Computed properties of Cd2HfTiO6 (R3)

This crystal was derived from CdZrO3 (R3c; itself made from Al2O3 by substitution) by replacing Zr by Hf, then replacing 50% of the Hf by Ti in an ordered pattern.

PBEsol: plane-wave DFT (VASP), gave the structure
HSE06: hybrid DFT (VASP), at the PBEsol geometry
SevenNet-l3i5: machine-learned potential, relaxed for itself

Computing times, on virtual CPUs of a shared server
Method | k-points | One run
PBEsol (VASP) | 5×5×5 | not given
r2SCAN (Quantum ESPRESSO) | 5×5×5 | 7.2 min on 6 CPUs
HSE06 (VASP) | 3×3×3 | not given
SevenNet-l3i5 | n/a | 1.1 s on 1 CPU
One run is the wall time to compute the 10-atom cell from scratch, at fixed geometry with those k-points, plus any analysis of its bands, orbitals and charges, which differs between methods.

A static permittivity above about 25 can be sensitive to the pseudopotentials for Hf and Ti. Programs then differ by 10 to 40%, and two that agree can share an error.

Property | Method and value
Band gap (eV) | PBEsol gives 2.43, HSE06 gives 4.10
Formation energy (eV/atom) | PBEsol gives −2.464, SevenNet-l3i5 gives −2.370
Volume per atom (Å³) | PBEsol gives 11.88, SevenNet-l3i5 gives 12.34
Mean static permittivity | PBEsol gives 39.2
Bulk modulus (GPa) | PBEsol gives 179, SevenNet-l3i5 gives 155
Harmonic-mean electron mass (m_e) | PBEsol gives 0.439

In PBEsol the gap is direct; the valence edge is mainly O p.

At 0 K, PBEsol finds no imaginary vibration at the zone centre. Its PBEsol energy of mixing from CdHfO3 and CdTiO3 in the R3c structure is +9 meV/atom.

The crystal is trigonal (R3). Its primitive cell in fractional coordinates:
a, b, c = 5.604, 5.604, 5.604 Å; α, β, γ = 58.01°, 58.01°, 58.01°
O 0.5031 0.0767 0.7019
O 0.9918 0.186 0.5933
O 0.0767 0.7019 0.5031
O 0.7019 0.5031 0.0767
O 0.186 0.5933 0.9918
O 0.5933 0.9918 0.186
Ti 0.8535 0.8535 0.8535
Hf 0.3523 0.3523 0.3523
Cd 0.6224 0.6224 0.6224
Cd 0.1191 0.1191 0.1191